Relaxed structures: Cd2SSe

In Cd2SSe, every Cd atom was replaced by Mg, Zn or Hg. Each began in the structure of Cd2SSe, and the atoms and the lattice relaxed within its symmetry.

Cd2SSe (P-4m2), relaxed in WC (GPAW):
{"group": "P-4m2", "cell": {"a": 4.205, "c": 5.945}, "sites": [["Cd", "2g", 0, 0.5, 0.7623], ["S", "1a", 0, 0, 0], ["Se", "1c", 0.5, 0.5, 0.5]]}

Cd2SSe (P-4m2), relaxed in MS2 (VASP):
{"group": "P-4m2", "cell": {"a": 4.245, "c": 5.995}, "sites": [["Cd", "2g", 0, 0.5, 0.7613], ["S", "1a", 0, 0, 0], ["Se", "1c", 0.5, 0.5, 0.5]]}

Mg2SSe (P-4m2), relaxed in WC (GPAW):
{"group": "P-4m2", "cell": {"a": 4.099, "c": 5.783}, "sites": [["Mg", "2g", 0, 0.5, 0.7633], ["S", "1a", 0, 0, 0], ["Se", "1c", 0.5, 0.5, 0.5]]}

Mg2SSe (P-4m2), relaxed in MS2 (VASP):
{"group": "P-4m2", "cell": {"a": 4.096, "c": 5.782}, "sites": [["Mg", "2g", 0, 0.5, 0.7631], ["S", "1a", 0, 0, 0], ["Se", "1c", 0.5, 0.5, 0.5]]}

Zn2SSe (P-4m2), relaxed in WC (GPAW):
{"group": "P-4m2", "cell": {"a": 3.885, "c": 5.492}, "sites": [["S", "1a", 0, 0, 0], ["Se", "1c", 0.5, 0.5, 0.5], ["Zn", "2g", 0, 0.5, 0.7633]]}

Zn2SSe (P-4m2), relaxed in MS2 (VASP):
{"group": "P-4m2", "cell": {"a": 3.889, "c": 5.531}, "sites": [["S", "1a", 0, 0, 0], ["Se", "1c", 0.5, 0.5, 0.5], ["Zn", "2g", 0, 0.5, 0.7632]]}

Hg2SSe (P-4m2), relaxed in WC (GPAW):
{"group": "P-4m2", "cell": {"a": 4.261, "c": 6.032}, "sites": [["Hg", "2g", 0, 0.5, 0.7623], ["S", "1a", 0, 0, 0], ["Se", "1c", 0.5, 0.5, 0.5]]}

Hg2SSe (P-4m2), relaxed in MS2 (VASP):
{"group": "P-4m2", "cell": {"a": 4.273, "c": 6.051}, "sites": [["Hg", "2g", 0, 0.5, 0.7603], ["S", "1a", 0, 0, 0], ["Se", "1c", 0.5, 0.5, 0.5]]}

Hg2SSe (P-4m2), held on the lattice of Cd2SSe, relaxed in r2SCAN (VASP):
{"group": "P-4m2", "cell": {"a": 4.251, "c": 6.006}, "sites": [["Hg", "2g", 0, 0.5, 0.7624], ["S", "1a", 0, 0, 0], ["Se", "1c", 0.5, 0.5, 0.5]]}

Hg2SSe (P-4m2), held on the lattice of Cd2SSe, relaxed in WC (GPAW):
{"group": "P-4m2", "cell": {"a": 4.205, "c": 5.946}, "sites": [["Hg", "2g", 0, 0.5, 0.7628], ["S", "1a", 0, 0, 0], ["Se", "1c", 0.5, 0.5, 0.5]]}

Hg2SSe (P-4m2), held on the lattice of Cd2SSe, relaxed in MS2 (VASP):
{"group": "P-4m2", "cell": {"a": 4.245, "c": 5.995}, "sites": [["Hg", "2g", 0, 0.5, 0.7605], ["S", "1a", 0, 0, 0], ["Se", "1c", 0.5, 0.5, 0.5]]}
